Relaxed structures: ScNiSb

In ScNiSb, every Sb atom was replaced by P, As or Bi. Each began in the structure of ScNiSb, and the atoms and the lattice relaxed within its symmetry.

ScNiP (F-43m), relaxed in r2SCAN (VASP):
{"group": "F-43m", "cell": {"a": 5.656}, "sites": [["Ni", "4d", 0.25, 0.25, 0.75], ["P", "4a", 0, 0, 0], ["Sc", "4b", 0, 0, 0.5]]}

ScNiP (F-43m), relaxed in LDA (SIESTA):
{"group": "F-43m", "cell": {"a": 5.567}, "sites": [["Ni", "4d", 0.25, 0.25, 0.75], ["P", "4a", 0, 0, 0], ["Sc", "4b", 0, 0, 0.5]]}

ScNiBi (F-43m), relaxed in LDA (SIESTA):
{"group": "F-43m", "cell": {"a": 6.113}, "sites": [["Bi", "4a", 0, 0, 0], ["Ni", "4d", 0.25, 0.25, 0.75], ["Sc", "4b", 0, 0, 0.5]]}

ScNiBi (F-43m), held on the lattice of ScNiSb, spin-polarized, relaxed in r2SCAN (VASP):
{"group": "F-43m", "cell": {"a": 6.084}, "sites": [["Bi", "4a", 0, 0, 0], ["Ni", "4d", 0.25, 0.25, 0.75], ["Sc", "4b", 0, 0, 0.5]]}

ScNiBi (F-43m), held on the lattice of ScNiSb, spin-polarized, relaxed in LDA (SIESTA):
{"group": "F-43m", "cell": {"a": 5.985}, "sites": [["Bi", "4a", 0, 0, 0], ["Ni", "4d", 0.25, 0.25, 0.75], ["Sc", "4b", 0, 0, 0.5]]}
